Relaxed structures: MgLu

One point defect at a time was put into MgLu: Mg vacancy; Lu vacancy. The perfect cell has 32 atoms. Its lattice was held, and the atoms relaxed.

MgLu (Pm-3m), relaxed in r2SCAN (VASP):
{"group": "Pm-3m", "cell": {"a": 3.718}, "sites": [["Lu", "1b", 0.5, 0.5, 0.5], ["Mg", "1a", 0, 0, 0]]}

A neutral Mg vacancy in MgLu (Pm-3m), 32-atom cell, relaxed in r2SCAN (VASP):
{"group": "Fm-3m", "cell": {"a": 14.874}, "sites": [["Lu", "32f", 0.1227, 0.1227, 0.1227], ["Lu", "32f", 0.1255, 0.1255, 0.3745], ["Mg", "4b", 0, 0, 0.5], ["Mg", "8c", 0.25, 0.25, 0.25], ["Mg", "24d", 0, 0.25, 0.25], ["Mg", "24e", 0, 0, 0.2549]]}

A neutral Mg vacancy in MgLu (Pm-3m), 32-atom cell, relaxed in LDA (GPAW):
{"group": "Fm-3m", "cell": {"a": 14.462}, "sites": [["Lu", "32f", 0.1227, 0.1227, 0.1227], ["Lu", "32f", 0.1262, 0.1262, 0.3738], ["Mg", "4b", 0, 0, 0.5], ["Mg", "8c", 0.25, 0.25, 0.25], ["Mg", "24d", 0, 0.25, 0.25], ["Mg", "24e", 0, 0, 0.2553]]}

A neutral Lu vacancy in MgLu (Pm-3m), 32-atom cell, relaxed in r2SCAN (VASP):
{"group": "Fm-3m", "cell": {"a": 14.874}, "sites": [["Lu", "4a", 0, 0, 0], ["Lu", "8c", 0.25, 0.25, 0.25], ["Lu", "24d", 0, 0.25, 0.25], ["Lu", "24e", 0, 0, 0.2422], ["Mg", "32f", 0.1195, 0.1195, 0.3805], ["Mg", "32f", 0.1253, 0.1253, 0.1253]]}

A neutral Lu vacancy in MgLu (Pm-3m), 32-atom cell, relaxed in LDA (GPAW):
{"group": "Fm-3m", "cell": {"a": 14.462}, "sites": [["Lu", "4a", 0, 0, 0], ["Lu", "8c", 0.25, 0.25, 0.25], ["Lu", "24d", 0, 0.25, 0.25], ["Lu", "24e", 0, 0, 0.2419], ["Mg", "32f", 0.119, 0.119, 0.381], ["Mg", "32f", 0.1254, 0.1254, 0.1254]]}
